Relaxed structures: Sn2Ge3Si3

In Sn2Ge3Si3, every Ge atom was replaced by C or Pb. Each began in the structure of Sn2Ge3Si3, and the atoms and the lattice relaxed within its symmetry.

Sn2Ge3Si3 (P3m1), relaxed in PBE:
{"group": "P3m1", "cell": {"a": 4.124, "c": 13.72}, "sites": [["Ge", "1b", "1/3", "2/3", 0.7925], ["Ge", "1b", "1/3", "2/3", 0.9744], ["Ge", "1c", "2/3", "1/3", 0.2061], ["Si", "1b", "1/3", "2/3", 0.4743], ["Si", "1c", "2/3", "1/3", 0.0293], ["Si", "1c", "2/3", "1/3", 0.5245], ["Sn", "1b", "1/3", "2/3", 0.2823], ["Sn", "1c", "2/3", "1/3", 0.7167]]}

Sn2C3Si3 (P3m1), relaxed in PBE:
{"group": "P3m1", "cell": {"a": 3.515, "c": 12.018}, "sites": [["C", "1b", "1/3", "2/3", 0.8316], ["C", "1b", "1/3", "2/3", 0.9655], ["C", "1c", "2/3", "1/3", 0.177], ["Si", "1b", "1/3", "2/3", 0.4614], ["Si", "1c", "2/3", "1/3", 0.0207], ["Si", "1c", "2/3", "1/3", 0.5414], ["Sn", "1b", "1/3", "2/3", 0.2434], ["Sn", "1c", "2/3", "1/3", 0.759]]}

Sn2Pb3Si3 (P3m1), relaxed in PBE:
{"group": "P3m1", "cell": {"a": 4.416, "c": 15.208}, "sites": [["Pb", "1b", "1/3", "2/3", 0.7774], ["Pb", "1b", "1/3", "2/3", 0.9787], ["Pb", "1c", "2/3", "1/3", 0.2175], ["Si", "1b", "1/3", "2/3", 0.479], ["Si", "1c", "2/3", "1/3", 0.0396], ["Si", "1c", "2/3", "1/3", 0.5143], ["Sn", "1b", "1/3", "2/3", 0.3057], ["Sn", "1c", "2/3", "1/3", 0.6879]]}
